Relaxed structures: Ba2SnTiO6

One point defect at a time was put into Ba2SnTiO6: O vacancy (next to 1 Sn and 1 Ti); Ba vacancy; Ti interstitial. The perfect cell has 30 atoms. Its lattice was held, and the atoms relaxed.

Ba2SnTiO6 (Amm2), relaxed in PBE:
{"group": "Amm2", "cell": {"a": 8.116, "b": 5.864, "c": 5.902}, "sites": [["Ba", "4c", 0.2552, 0, 0.9953], ["O", "4c", 0.2589, 0, 0.5139], ["O", "4d", 0, 0.2494, 0.2545], ["O", "4e", 0.5, 0.2395, 0.269], ["Sn", "2a", 0, 0, 0.5038], ["Ti", "2b", 0.5, 0, 0.4708]]}

A neutral O vacancy (next to 1 Sn and 1 Ti) in Ba2SnTiO6 (Amm2), 30-atom cell, relaxed in PBE:
29
Lattice="0 0 -5.9019 -8.1156 0 0 0 8.7957 2.951" pbc="T T T"
O -3.992 1.441 -4.526
O -8.056 1.518 -4.469
O -6.086 0 -2.991
Sn -0.331 0 -2.987
O -2.111 5.831 -3.027
Sn -8.097 5.86 -2.964
O -5.939 5.877 -3.032
Ti -4.281 0 -2.904
Ba -6.085 2.915 -2.901
Ba -2.061 2.989 -2.898
Ti -4.042 5.862 -2.732
O -3.954 1.375 -1.706
O -3.992 7.354 -1.575
O -8.079 1.506 -1.463
O -8.08 4.398 -1.496
O -4.042 4.505 -1.512
O -8.056 7.278 -1.518
Ba -2.112 0 -0.069
O -5.939 2.919 -0.081
O -2.111 2.964 -0.076
Ba -6.151 0 -0.004
Sn -8.097 2.935 -0.013
Ba -2.061 5.807 0.053
Ba -6.085 5.881 0.05
Ti -4.042 2.934 0.219
O -3.954 7.421 1.245
O -4.042 4.29 1.439
O -8.08 4.397 1.455
O -8.079 7.29 1.488

A neutral Ba vacancy in Ba2SnTiO6 (Amm2), 30-atom cell, spin-polarized, relaxed in PBE:
29
Lattice="0 0 -5.9019 -8.1156 0 0 0 8.7957 2.951" pbc="T T T"
Ba -6.052 0 -5.857
O -4.102 1.541 -4.46
O -8.021 1.516 -4.388
O -6.014 0 -2.98
O -2.133 0 -2.969
Sn -0.052 0 -2.974
Ba -6.041 2.976 -2.951
O -2.114 5.817 -3.045
O -6.025 5.873 -3.043
Sn -0.038 5.915 -2.976
Ba -2.083 2.904 -2.943
Ti -4.026 6.001 -2.804
Ti -4.01 0 -2.725
O -4.058 4.49 -1.695
O -4.108 1.446 -1.556
O -8.032 1.511 -1.558
O -0.023 4.405 -1.512
O -4.102 7.254 -1.509
O -8.021 7.279 -1.437
O -6.025 2.923 -0.092
O -2.114 2.979 -0.094
Sn -0.038 2.881 -0.025
Ba -6.041 5.819 0
Ba -2.083 5.892 0.008
Ti -4.026 2.795 0.147
O -4.058 4.306 1.256
O -0.023 4.39 1.439
O -8.032 7.284 1.393
O -4.108 7.35 1.395

A neutral Ti interstitial in Ba2SnTiO6 (Amm2), 30-atom cell, relaxed in PBE:
31
Lattice="0 0 -5.9019 -8.1156 0 0 0 8.7957 2.951" pbc="T T T"
Ba -2.764 0.022 -5.513
O -3.986 4.391 -4.379
O -7.847 1.567 -4.327
O -4.194 1.647 -4.336
O -0.122 4.286 -4.158
O -5.928 5.662 -2.891
O -2.168 5.948 -2.901
O -0.447 8.537 -2.905
Ba -6.1 2.915 -2.843
Ba -2.068 2.938 -2.793
Sn -8.094 5.871 -2.829
Ti -4.068 5.766 -2.587
O -8.021 1.673 -1.55
O -4.228 1.367 -1.494
O -3.957 4.358 -1.396
O -4.099 7.131 -1.269
O -0.14 4.472 -1.196
Sn -7.91 8.144 -1.005
O -6.006 8.641 -0.194
Ba -5.954 0.282 -0.052
O -5.977 3.049 0.003
O -2.155 2.784 0.072
Sn -0.036 2.935 0.149
Ba -6.003 5.72 0.209
Ba -2.102 5.759 0.213
Ti -4.072 3.038 0.3
Ti -4.236 8.682 0.315
O -2.244 8.791 0.333
O -8.032 6.971 1.23
Ti -0.663 8.787 1.245
O -4.244 7.395 1.601
